Relaxed structures: GeSi6C

Biaxial strain was applied to GeSi6C in the (0001) plane. Positive strain is tensile. The atoms and the rest of the lattice relaxed, so that the only stress is the imposed one.

GeSi6C (P3m1), relaxed in SG4 (VASP):
{"group": "P3m1", "cell": {"a": 3.641, "c": 12.27}, "sites": [["C", "1a", 0, 0, 0.9709], ["Ge", "1a", 0, 0, 0.8071], ["Si", "1a", 0, 0, 0.2752], ["Si", "1a", 0, 0, 0.4659], ["Si", "1c", "2/3", "1/3", 0.0117], ["Si", "1c", "2/3", "1/3", 0.2033], ["Si", "1c", "2/3", "1/3", 0.5381], ["Si", "1c", "2/3", "1/3", 0.7277]]}

GeSi6C (P3m1), relaxed in LDA (CP2K):
{"group": "P3m1", "cell": {"a": 3.623, "c": 12.192}, "sites": [["C", "1a", 0, 0, 0.9692], ["Ge", "1a", 0, 0, 0.8052], ["Si", "1a", 0, 0, 0.2756], ["Si", "1a", 0, 0, 0.4667], ["Si", "1c", "2/3", "1/3", 0.0126], ["Si", "1c", "2/3", "1/3", 0.2043], ["Si", "1c", "2/3", "1/3", 0.5381], ["Si", "1c", "2/3", "1/3", 0.7283]]}

GeSi6C (P3m1), +0.5% biaxial strain in the (0001) plane, relaxed in r2SCAN (our DFT code):
{"group": "P3m1", "cell": {"a": 3.692, "c": 12.285}, "sites": [["C", "1a", 0, 0, 0.9691], ["Ge", "1a", 0, 0, 0.804], ["Si", "1a", 0, 0, 0.2753], ["Si", "1a", 0, 0, 0.4673], ["Si", "1c", "2/3", "1/3", 0.0133], ["Si", "1c", "2/3", "1/3", 0.2056], ["Si", "1c", "2/3", "1/3", 0.5371], ["Si", "1c", "2/3", "1/3", 0.7282]]}

GeSi6C (P3m1), +0.5% biaxial strain in the (0001) plane, relaxed in PBEsol (our DFT code):
{"group": "P3m1", "cell": {"a": 3.676, "c": 12.273}, "sites": [["C", "1a", 0, 0, 0.9703], ["Ge", "1a", 0, 0, 0.8059], ["Si", "1a", 0, 0, 0.275], ["Si", "1a", 0, 0, 0.4666], ["Si", "1c", "2/3", "1/3", 0.0122], ["Si", "1c", "2/3", "1/3", 0.2044], ["Si", "1c", "2/3", "1/3", 0.5375], ["Si", "1c", "2/3", "1/3", 0.7281]]}

GeSi6C (P3m1), +0.5% biaxial strain in the (0001) plane, relaxed in HSE06 (our DFT code):
{"group": "P3m1", "cell": {"a": 3.685, "c": 12.273}, "sites": [["C", "1a", 0, 0, 0.9693], ["Ge", "1a", 0, 0, 0.8043], ["Si", "1a", 0, 0, 0.2753], ["Si", "1a", 0, 0, 0.4672], ["Si", "1c", "2/3", "1/3", 0.0131], ["Si", "1c", "2/3", "1/3", 0.2055], ["Si", "1c", "2/3", "1/3", 0.5371], ["Si", "1c", "2/3", "1/3", 0.7282]]}

GeSi6C (P3m1), +1% biaxial strain in the (0001) plane, relaxed in r2SCAN (our DFT code):
{"group": "P3m1", "cell": {"a": 3.711, "c": 12.266}, "sites": [["C", "1a", 0, 0, 0.9691], ["Ge", "1a", 0, 0, 0.8037], ["Si", "1a", 0, 0, 0.2751], ["Si", "1a", 0, 0, 0.4676], ["Si", "1c", "2/3", "1/3", 0.0134], ["Si", "1c", "2/3", "1/3", 0.206], ["Si", "1c", "2/3", "1/3", 0.5368], ["Si", "1c", "2/3", "1/3", 0.7283]]}

GeSi6C (P3m1), +1% biaxial strain in the (0001) plane, relaxed in PBEsol (our DFT code):
{"group": "P3m1", "cell": {"a": 3.695, "c": 12.25}, "sites": [["C", "1a", 0, 0, 0.9703], ["Ge", "1a", 0, 0, 0.8055], ["Si", "1a", 0, 0, 0.2748], ["Si", "1a", 0, 0, 0.4669], ["Si", "1c", "2/3", "1/3", 0.0122], ["Si", "1c", "2/3", "1/3", 0.2049], ["Si", "1c", "2/3", "1/3", 0.5372], ["Si", "1c", "2/3", "1/3", 0.7283]]}

GeSi6C (P3m1), +1% biaxial strain in the (0001) plane, relaxed in HSE06 (our DFT code):
{"group": "P3m1", "cell": {"a": 3.703, "c": 12.253}, "sites": [["C", "1a", 0, 0, 0.9693], ["Ge", "1a", 0, 0, 0.804], ["Si", "1a", 0, 0, 0.2751], ["Si", "1a", 0, 0, 0.4675], ["Si", "1c", "2/3", "1/3", 0.0132], ["Si", "1c", "2/3", "1/3", 0.2059], ["Si", "1c", "2/3", "1/3", 0.5368], ["Si", "1c", "2/3", "1/3", 0.7283]]}

GeSi6C (P3m1), +1.5% biaxial strain in the (0001) plane, relaxed in r2SCAN (our DFT code):
{"group": "P3m1", "cell": {"a": 3.729, "c": 12.248}, "sites": [["C", "1a", 0, 0, 0.9691], ["Ge", "1a", 0, 0, 0.8034], ["Si", "1a", 0, 0, 0.2749], ["Si", "1a", 0, 0, 0.4678], ["Si", "1c", "2/3", "1/3", 0.0134], ["Si", "1c", "2/3", "1/3", 0.2064], ["Si", "1c", "2/3", "1/3", 0.5365], ["Si", "1c", "2/3", "1/3", 0.7284]]}

GeSi6C (P3m1), +1.5% biaxial strain in the (0001) plane, relaxed in PBEsol (our DFT code):
{"group": "P3m1", "cell": {"a": 3.713, "c": 12.228}, "sites": [["C", "1a", 0, 0, 0.9702], ["Ge", "1a", 0, 0, 0.8051], ["Si", "1a", 0, 0, 0.2746], ["Si", "1a", 0, 0, 0.4672], ["Si", "1c", "2/3", "1/3", 0.0123], ["Si", "1c", "2/3", "1/3", 0.2053], ["Si", "1c", "2/3", "1/3", 0.5368], ["Si", "1c", "2/3", "1/3", 0.7284]]}

GeSi6C (P3m1), +1.5% biaxial strain in the (0001) plane, relaxed in SG4 (VASP):
{"group": "P3m1", "cell": {"a": 3.696, "c": 12.196}, "sites": [["C", "1a", 0, 0, 0.9708], ["Ge", "1a", 0, 0, 0.8059], ["Si", "1a", 0, 0, 0.2746], ["Si", "1a", 0, 0, 0.4668], ["Si", "1c", "2/3", "1/3", 0.0118], ["Si", "1c", "2/3", "1/3", 0.2048], ["Si", "1c", "2/3", "1/3", 0.537], ["Si", "1c", "2/3", "1/3", 0.7283]]}

GeSi6C (P3m1), +1.5% biaxial strain in the (0001) plane, relaxed in HSE06 (our DFT code):
{"group": "P3m1", "cell": {"a": 3.722, "c": 12.234}, "sites": [["C", "1a", 0, 0, 0.9692], ["Ge", "1a", 0, 0, 0.8036], ["Si", "1a", 0, 0, 0.2749], ["Si", "1a", 0, 0, 0.4677], ["Si", "1c", "2/3", "1/3", 0.0133], ["Si", "1c", "2/3", "1/3", 0.2063], ["Si", "1c", "2/3", "1/3", 0.5364], ["Si", "1c", "2/3", "1/3", 0.7284]]}

GeSi6C (P3m1), +1.5% biaxial strain in the (0001) plane, relaxed in LDA (CP2K):
{"group": "P3m1", "cell": {"a": 3.677, "c": 12.131}, "sites": [["C", "1a", 0, 0, 0.969], ["Ge", "1a", 0, 0, 0.8041], ["Si", "1a", 0, 0, 0.275], ["Si", "1a", 0, 0, 0.4676], ["Si", "1c", "2/3", "1/3", 0.0127], ["Si", "1c", "2/3", "1/3", 0.2057], ["Si", "1c", "2/3", "1/3", 0.5371], ["Si", "1c", "2/3", "1/3", 0.7288]]}

GeSi6C (P3m1), +1.5% biaxial strain in the (0001) plane, other dimensions held, relaxed in r2SCAN (our DFT code):
{"group": "P3m1", "cell": {"a": 3.729, "c": 12.305}, "sites": [["C", "1a", 0, 0, 0.9688], ["Ge", "1a", 0, 0, 0.8035], ["Si", "1a", 0, 0, 0.2751], ["Si", "1a", 0, 0, 0.4677], ["Si", "1c", "2/3", "1/3", 0.0135], ["Si", "1c", "2/3", "1/3", 0.2063], ["Si", "1c", "2/3", "1/3", 0.5367], ["Si", "1c", "2/3", "1/3", 0.7284]]}

GeSi6C (P3m1), +1.5% biaxial strain in the (0001) plane, other dimensions held, relaxed in PBEsol (our DFT code):
{"group": "P3m1", "cell": {"a": 3.713, "c": 12.296}, "sites": [["C", "1a", 0, 0, 0.9699], ["Ge", "1a", 0, 0, 0.8053], ["Si", "1a", 0, 0, 0.2748], ["Si", "1a", 0, 0, 0.4671], ["Si", "1c", "2/3", "1/3", 0.0123], ["Si", "1c", "2/3", "1/3", 0.2052], ["Si", "1c", "2/3", "1/3", 0.5371], ["Si", "1c", "2/3", "1/3", 0.7284]]}

GeSi6C (P3m1), +1.5% biaxial strain in the (0001) plane, other dimensions held, relaxed in HSE06 (our DFT code):
{"group": "P3m1", "cell": {"a": 3.722, "c": 12.293}, "sites": [["C", "1a", 0, 0, 0.969], ["Ge", "1a", 0, 0, 0.8037], ["Si", "1a", 0, 0, 0.2751], ["Si", "1a", 0, 0, 0.4677], ["Si", "1c", "2/3", "1/3", 0.0133], ["Si", "1c", "2/3", "1/3", 0.2062], ["Si", "1c", "2/3", "1/3", 0.5367], ["Si", "1c", "2/3", "1/3", 0.7284]]}
